Computed properties of Ca2Hg2Zn3S7 (Cm)

Ca2Hg2Zn3S7 was modelled from Mg2Cd2Zn3S7 (Cm; itself made from ZnS by substitution) by replacing Cd by Hg, then replacing Mg by Ca.

How was it computed?
VASP relaxed the cell in HSE06, with PBE PAW potentials (S, Ca_sv, Zn, Hg), a 450 eV cutoff, Gaussian smearing of 0.02 eV, 25% exact exchange screened at 0.2 1/Å, and energies, forces and stresses corrected to twice the k-points along each axis by r2SCAN's change. A copy was also relaxed with r2SCAN (VASP).

Computing times, on virtual CPUs of a shared Intel Xeon server
Method | k-points | One run
HSE06 (VASP) | 3×2×3 | 6.6 min on 16 CPUs
r2SCAN (VASP) | 6×5×6 | 4.9 min on 16 CPUs
One run is the wall time to compute the 14-atom cell from scratch, at fixed geometry with those k-points, plus any analysis of its bands, orbitals and charges, which differs between methods. Semilocal runs correct the energies, forces and stresses of HSE06 (VASP) for a coarse k-mesh, and a single run's time leaves them out.

Spin-orbit coupling is left out of the properties listed below, though the crystal holds Hg. The formation energy's elemental references include the S8 molecule. The HSE06 k-mesh is coarse, which can put its gap about 0.1 eV off.

Where are the atoms?
data_Ca2Hg2Zn3S7
_symmetry_space_group_name_H-M 'Cm'
_symmetry_Int_Tables_number 8
_cell_length_a 29.82
_cell_length_b 4.084
_cell_length_c 5.729
_cell_angle_alpha 90
_cell_angle_beta 101.06
_cell_angle_gamma 90
loop_
_atom_site_label
_atom_site_fract_x
_atom_site_fract_y
_atom_site_fract_z
Ca1 0.9987 0 0.0001
Ca2 0.2828 0 0.2765
S1 0.499 0 0.3002
S2 0.9247 0 0.6381
S3 0.3636 0 0.1233
S4 0.7786 0 0.5737
S5 0.2064 0 0.9261
S6 0.6478 0 0.3677
S7 0.0792 0 0.8477
Zn1 0.4285 0 0.4266
Zn2 0.7082 0 0.706
Zn3 0.1461 0 0.1366
Hg1 0.8574 0 0.8503
Hg2 0.5792 0 0.577

What does the calculation predict?
Property | HSE06 | r2SCAN
Band gap (eV) | 2.42 | 1.76
Formation energy (eV/atom) | −1.006 | −1.045
Volume per atom (Å³) | 24.45 | 24.23

In HSE06 the gap is direct; the valence edge is mainly S p; the conduction edge is mainly S s and Hg s.

What is known of its stability?
At 0 K, the machine-learned potential MACE-MPA-0 finds no imaginary vibration in a supercell of 56 atoms.